Ti5Fe4Au (P4/mmm)

Ti5Fe4Au was modelled from Ti5Fe4Rh (P4/mmm) by replacing Rh by Au.

How was it computed?
Our DFT code relaxed the cell in r2SCAN, with our DFT code's soft PAW datasets, plane waves to 500 eV, Gaussian smearing of 0.1 eV. That geometry also served for LDA+SOC (VASP). A copy was also relaxed with the hybrid HSE06 (our DFT code) and PBEsol (our DFT code).

Computing times, on virtual CPUs of a shared AMD EPYC server
Method | k-points | One run
r2SCAN (our DFT code) | 10×10×2 | 55 s on 1 CPU
r2SCAN (VASP) | 10×10×2 | not given
PBEsol (our DFT code) | 10×10×2 | 38 s on 1 CPU
LDA+SOC (VASP) | 10×10×2 | not given
r2SCAN+rVV10 (our DFT code) | 10×10×2 | 35 s on 1 CPU
TM (VASP) | 10×10×2 | not given
HSE06 (our DFT code) | 10×10×2 | 79 s on 6 CPUs
HSEsol (our DFT code) | 10×10×2 | 60 s on 6 CPUs
PBEsol+DMFT (w2dynamics) | 12×12×2 | not given
One run is the wall time to compute the 10-atom cell from scratch, at fixed geometry with those k-points, plus any analysis of its bands, orbitals and charges, which differs between methods. DMFT's k-points and times are for primitive cells, which can have fewer atoms, and one run covers its bands and all the iterations of its loop.

The properties listed below are for a state with no moment on Fe. HSE06 tends to make a metal's bands too wide and its moments too large, so a GGA is often nearer to measurement. The density of states is a broadened average over interpolated bands, and can be 20% or more from the value at the Fermi level itself.

Where are the atoms?
The crystal is tetragonal (P4/mmm). Its primitive cell in extended XYZ format, in Å:
10
Lattice="2.9146 0 0 0 2.9146 0 0 0 15.9197" pbc="T T T"
Ti 0 0 0
Ti 0 0 2.951
Ti 0 0 12.969
Ti 0 0 5.926
Ti 0 0 9.993
Fe 1.457 1.457 1.474
Fe 1.457 1.457 14.446
Fe 1.457 1.457 4.435
Fe 1.457 1.457 11.485
Au 1.457 1.457 7.96

What does the calculation predict?
Property | r2SCAN | HSE06 | PBEsol | LDA+SOC
Formation energy (eV/atom) | −0.248 | −0.032 | −0.452 | n/a
Volume per atom (Å³) | 13.52 | 13.47 | 13.23 | n/a
Bulk modulus (GPa) | 189 | n/a | 194 | n/a
Density of states at E_F (states/eV per atom) | 0.43 | 0.36 | 0.47 | 0.51
Shear modulus (GPa) | 84 | n/a | 78 | n/a
Debye temperature from elasticity (K) | 450 | n/a | 434 | n/a
Highest phonon at Γ (cm⁻¹) | n/a | n/a | 379 | n/a

It has no band gap in r2SCAN, and the states at the Fermi level are mainly Ti d and Fe d. It has none in HSE06 or HSEsol either. The machine-learned potential SevenNet-0 disagrees on the shear modulus, giving 27 GPa. Dynamical mean-field theory (PBEsol+DMFT in w2dynamics; U = 6.6 eV and J = 0.82 eV on Fe d; U = 3.7 eV and J = 0.57 eV on Ti d) describes the paramagnet at 600 K. Such results depend on U and J. The paramagnet is a Fermi liquid. It has a mass enhancement of 1.2 and no large unscreened d moment.

What is known of its stability?
At 0 K, PBEsol finds no imaginary vibration at the zone centre.